Computed properties of Ta2NbVSi4 (Pmmm)

Ta2NbVSi4 was derived from Ti2NbVSi4 (Pmm2; itself made from TiSi by substitution) by replacing Ti by Ta.

We optimised the atoms and lattice with plane-wave PBE in VASP, keeping the symmetry. For comparison we relaxed it with the machine-learned potential PET-OMAD-S.

Computing times, on virtual CPUs of a shared server
Method | k-points | One run
PBE (VASP) | 11×5×8 | not given
rSCAN (Quantum ESPRESSO) | 11×5×8 | 4.8 min on 12 CPUs
PET-OMAD-S | n/a | under 1 s on 1 CPU
One run is the wall time to compute the 8-atom cell from scratch, at fixed geometry with those k-points, plus any analysis of its bands, orbitals and charges, which differs between methods.

A machine-learned potential finds that this structure, once disturbed, distorts and gains at least 60 meV per atom. The density of states is a broadened average over interpolated bands, and can be 20% or more from the value at the Fermi level itself.

The crystal is orthorhombic, Pmmm (No. 47), with a = 3.489 Å, b = 4.614 Å, c = 7.559 Å. Its sites are Si 2q (0, 0, 0.248), 2t (1/2, 1/2, 0.239); Ta 1d (1/2, 0, 1/2), 1b (1/2, 0, 0); V 1e (0, 1/2, 0); Nb 1g (0, 1/2, 1/2).

Method | Formation energy (eV/atom) | Volume per atom (Å³) | Density of states at E_F (states/eV per atom)
PBE | −0.257 | 15.21 | 0.52
PET-OMAD-S | −0.325 | 14.78 | n/a

It has no band gap in PBE, and the states at the Fermi level are mainly V d and Ta d.

At 0 K, PET-OMAD-S finds it unstable, with imaginary vibration at the zone centre (down to 107i cm⁻¹).